Computed properties of TaRu2Ag (I-4m2)

This crystal was built from TaRu2Pt (I-4m2) by replacing Pt by Ag.

Our DFT code relaxed the cell in r2SCAN, with our DFT code's soft PAW datasets, plane waves to 500 eV, Gaussian smearing of 0.1 eV. A copy was also relaxed with the hybrid HSE06 (our DFT code).

Computing times, on virtual CPUs of a shared Intel Xeon server
Method | k-points | One run
r2SCAN (our DFT code) | 12×12×12 | 2.3 min on 1 CPU
r2SCAN+rVV10 (our DFT code) | 12×12×12 | 84 s on 1 CPU
r2SCAN-L (VASP) | 12×12×12 | not given
HSE06 (our DFT code) | 10×10×10 | 92 s on 6 CPUs
One run is the wall time to compute the 4-atom cell from scratch, at fixed geometry with those k-points, plus any analysis of its bands, orbitals and charges, which differs between methods.

The plasma energy is the unscreened one, from the bands' slopes on the Fermi surface, which was sampled on a fine grid of its own, and not on the k-mesh. It is not the plasmon's energy, which is shifted by transitions between bands. Among metals that have been measured, Drude fits to optical data mostly come within 10% of such values for simple and noble metals. They are up to about 40% lower for transition metals and their compounds, and lower still for strongly correlated ones. The mean over directions is a root mean square. Spin-orbit coupling can matter with Ta: in tests on metals with 5d elements, it lowered the plasma energy by 5% typically and 17% at most. The product ρλ of resistivity and mean free path follows from the Fermi surface alone, which was sampled on a fine grid of its own, and not on the k-mesh. It assumes one mean free path λ for all electrons, and gives neither ρ nor λ by itself. The smaller it is, the less resistivity a thin film's or wire's surfaces add. As a guide to real films it is rough: among metals that have been measured, fits to resistivity against thickness match it for some, and are larger for most, at times tenfold. The mean over directions is a harmonic one. Spin-orbit coupling can matter with Ta: in tests on W and Pt, it raised ρλ by 10 to 25%. HSE06 tends to make a metal's bands too wide and its moments too large, so a GGA is often nearer to measurement.

The crystal is tetragonal, I-4m2 (No. 119), with a = 3.858 Å, c = 8.160 Å. Its sites are Ru 2b (0, 0, 1/2), 2d (1/2, 0, 1/4); Ta 2a (0, 0, 0); Ag 2c (0, 1/2, 1/4).

At 0 K, r2SCAN finds no imaginary vibration in a supercell of 500 atoms. In r2SCAN it is unstable against its elements.

Formation energy (eV/atom): r2SCAN gives 0.171, HSE06 gives 0.149
Volume per atom (Å³): r2SCAN gives 15.18, HSE06 gives 15.04
Drude plasma energy (mean over directions), in eV: r2SCAN gives 3.98
Resistivity times mean free path, ρλ (mean over directions), in 10⁻¹⁶ Ω m²: r2SCAN gives 10.4

It has no band gap in r2SCAN, and the states at the Fermi level are mainly Ru d. It has none in HSE06 either.